Monoclinic Cd4SeSTe2 from first principles

This crystal was derived from Pb2SeTe (R-3m; itself made from PbSe by substitution) by replacing 50% of the Se by S in an ordered pattern, then replacing Pb by Cd.

Method
The DFT code relaxed the cell in PBEsol, with the DFT code's soft PAW datasets, plane waves to 420 eV, Gaussian smearing of 0.1 eV. A copy was also relaxed with the machine-learned potential MACE-MPA-0.

Computing times, on virtual CPUs of a shared Intel Xeon (Granite Rapids) server
Method | k-points | One run
PBEsol | 5×8×5 | 2.3 min on 1 CPU
r2SCAN | 5×8×5 | 2.8 min on 1 CPU
HSEsol | 3×4×3 | 5.2 min on 1 CPU
MACE-MPA-0 | n/a | under 1 s on 1 CPU
One run is the wall time to compute the 8-atom cell from scratch, at fixed geometry with those k-points, plus any analysis of its bands, orbitals and charges, which differs between methods.

A machine-learned potential finds that this structure, once disturbed, distorts and gains at least 78 meV per atom. The density of states is a broadened average over interpolated bands, and can be 20% or more from the value at the Fermi level itself. The formation energy's elemental references include the S8 molecule.

Properties
Property | PBEsol | MACE-MPA-0
Formation energy (eV/atom) | −0.356 | −0.376
Volume per atom (Å³) | 23.94 | 25.54
Bulk modulus (GPa) | 65 | 48
Density of states at E_F (states/eV per atom) | 0.27 | n/a
Shear modulus (GPa) | 26 | 19
Debye temperature from elasticity (K) | 223 | 193

It has no band gap in PBEsol, and the states at the Fermi level are mainly Te p.

Stability
At 0 K, MACE-MPA-0 finds it unstable, with imaginary vibration at the zone centre (down to 53i cm⁻¹).

Structure
The crystal is monoclinic (P2/m). Its primitive cell in POSCAR format:
Cd4SeSTe2
1.0
-2.0236 1.1683 6.7465
-2.0206 -3.4998 0
6.081 -3.5109 0.0041
S Se Te Cd
1 1 2 4
Direct
0.5 0 0.5
0.5 0.5 0
0 0 0
0 0.5 0.5
0.7288 0 0.2477
0.7254 0.5 0.7367
0.2712 0 0.7523
0.2746 0.5 0.2633